Relaxed structures: ZrFeGa

In ZrFeGa, every Fe atom was replaced by Ni or Pt. Each began in the structure of ZrFeGa, and the atoms and the lattice relaxed within its symmetry.

ZrFeGa (P-62m), relaxed in r2SCAN (VASP):
{"group": "P-62m", "cell": {"a": 6.999, "c": 3.255}, "sites": [["Fe", "1a", 0, 0, 0], ["Fe", "2d", "1/3", "2/3", 0.5], ["Ga", "3g", 0, 0.2654, 0.5], ["Zr", "3f", 0, 0.5991, 0]]}

ZrPtGa (P-62m), unstable to distortion according to a learned potential, relaxed in r2SCAN (VASP):
{"group": "P-62m", "cell": {"a": 7.126, "c": 3.603}, "sites": [["Ga", "3g", 0, 0.2643, 0.5], ["Pt", "1a", 0, 0, 0], ["Pt", "2d", "1/3", "2/3", 0.5], ["Zr", "3f", 0, 0.6029, 0]]}

ZrPtGa (P-62m), held on the lattice of ZrFeGa, relaxed in r2SCAN (VASP):
{"group": "P-62m", "cell": {"a": 7.0, "c": 3.254}, "sites": [["Ga", "3g", 0, 0.2729, 0.5], ["Pt", "1a", 0, 0, 0], ["Pt", "2d", "1/3", "2/3", 0.5], ["Zr", "3f", 0, 0.6106, 0]]}

ZrPtGa (P-62m), held on the lattice of ZrFeGa, relaxed in PBEsol (VASP):
{"group": "P-62m", "cell": {"a": 6.936, "c": 3.248}, "sites": [["Ga", "3g", 0, 0.273, 0.5], ["Pt", "1a", 0, 0, 0], ["Pt", "2d", "1/3", "2/3", 0.5], ["Zr", "3f", 0, 0.6101, 0]]}
